Computed properties of B4P3N (Pm-3m)

This crystal was derived from BP (F-43m) by relaxing it anew from the rocksalt structure, then replacing 25% of the P by N in an ordered pattern.

Method
VASP relaxed the cell in PBE, with PBE PAW potentials (B, N, P), a 520 eV cutoff, Gaussian smearing of 0.1 eV. A copy was also relaxed with the machine-learned potential MACE-MPA-0.

Computing times, on virtual CPUs of a shared server
Method | k-points | One run
PBE (VASP) | 9×9×9 | not given
r2SCAN (Quantum ESPRESSO) | 9×9×9 | 3.7 min on 4 CPUs
MACE-MPA-0 | n/a | under 1 s on 1 CPU
One run is the wall time to compute the 8-atom cell from scratch, at fixed geometry with those k-points, plus any analysis of its bands, orbitals and charges, which differs between methods.

A machine-learned potential finds that this structure, once disturbed, distorts and gains at least 937 meV per atom. The density of states is a broadened average over interpolated bands, and can be 20% or more from the value at the Fermi level itself. PBE: This metal's shear constants change too much with the k-mesh or smearing to give. The formation energy's elemental references include orthorhombic P.

Structure
Cubic, Pm-3m (No. 221), with a = 4.178 Å
B 1a (0, 0, 0), 3c (0, 1/2, 1/2)
N 1b (1/2, 1/2, 1/2)
P 3d (0, 0, 1/2)

Properties
Property | PBE | MACE-MPA-0
Formation energy (eV/atom) | 0.897 | 0.864
Volume per atom (Å³) | 9.12 | 9.57
Bulk modulus (GPa) | 182 | 171
Density of states within 0.4 eV of E_F (states/eV per atom) | 0.30 | n/a

It has no band gap in PBE, and the states at the Fermi level are mainly B p, P p and N p.

Stability
At 0 K, PBE finds it unstable, with imaginary vibration at the zone centre (down to 698i cm⁻¹). In PBE it is unstable against its elements.